Monoclinic NaCa2Fe2N3 from first principles

This crystal was derived from LiBa2Fe2N3 (C2/c) by replacing Li by Na, then replacing Ba by Ca.

Structure relaxed by r2SCAN in the program VASP. Also run on that structure: the hybrid HSE06 (VASP). Relaxed separately: PBEsol (VASP).

Computing times, on virtual CPUs of a shared Intel Xeon server
Method | k-points | One run
r2SCAN (VASP) | 5×5×4 | not given
r2SCAN (GPAW) | 5×5×4 | 45 min on 8 CPUs
PBEsol (VASP) | 5×5×4 | not given
HSE06 (VASP) | 3×3×2 | not given
PBEsol+DMFT (w2dynamics) | 6×6×6 | not given
One run is the wall time to compute the 16-atom cell from scratch, at fixed geometry with those k-points, plus any analysis of its bands, orbitals and charges, which differs between methods. DMFT's k-points and times are for primitive cells, which can have fewer atoms, and one run covers its bands and all the iterations of its loop.

To within 0.02 Å, the relaxed crystal has the higher symmetry C2/c. In a test of crystals so near a higher symmetry, about one in twenty had stopped over 1 meV per atom short of its minimum. Bulk NaCa2Fe2N3 was computed with one antiparallel order, which can lower its symmetry. At its relaxed geometry under PBEsol, the parallel order ends about 175 meV per magnetic atom higher, and no other order was tried. That test may not hold for r2SCAN, which finds much larger moments.

{"space_group": "Cc (No. 9)", "abc_angstrom": [6.225, 10.992, 6.889], "angles": [90, 90.14, 90], "sites": [["Na", "4a", 0.5, 0.6869, 0.25], ["N", "4a", 0.4999, 0.0796, 0.2499], ["N", "4a", 0.3438, 0.37, 0.4498], ["N", "4a", 0.1563, 0.13, 0.5502], ["Fe", "4a", 0.3827, 0.2032, 0.3986], ["Fe", "4a", 0.1174, 0.7032, 0.1014], ["Ca", "4a", 0.2555, 0.4398, 0.108], ["Ca", "4a", 0.2445, 0.0602, 0.892]]}

Property | r2SCAN | HSE06 | PBEsol
Band gap (eV) | 0.92 | 1.75 | 0.35
Formation energy (eV/atom) | −0.632 | n/a | −0.577
Volume per atom (Å³) | 14.73 | n/a | 14.07
Harmonic-mean electron mass (m_e) | 1.305 | n/a | n/a

In r2SCAN the gap is indirect; the valence edge is mainly Fe d and N p. In GPAW, r2SCAN gives a formation energy of −0.577 eV/atom. Dynamical mean-field theory (PBEsol+DMFT in w2dynamics; U = 7.2 eV and J = 0.82 eV on Fe d; a static U of 6 eV on N p) describes the paramagnet at 600 K. Such results depend on U and J, and a gap is typically 0.6 eV off. The paramagnet is an insulator, whose states are 71% Fe d just below the gap and 72% just above. It has a gap of about 0.4 eV and unscreened d moments of up to 2.3 μB.

At 0 K, the machine-learned potential PET-OMat-S finds no imaginary vibration at the zone centre.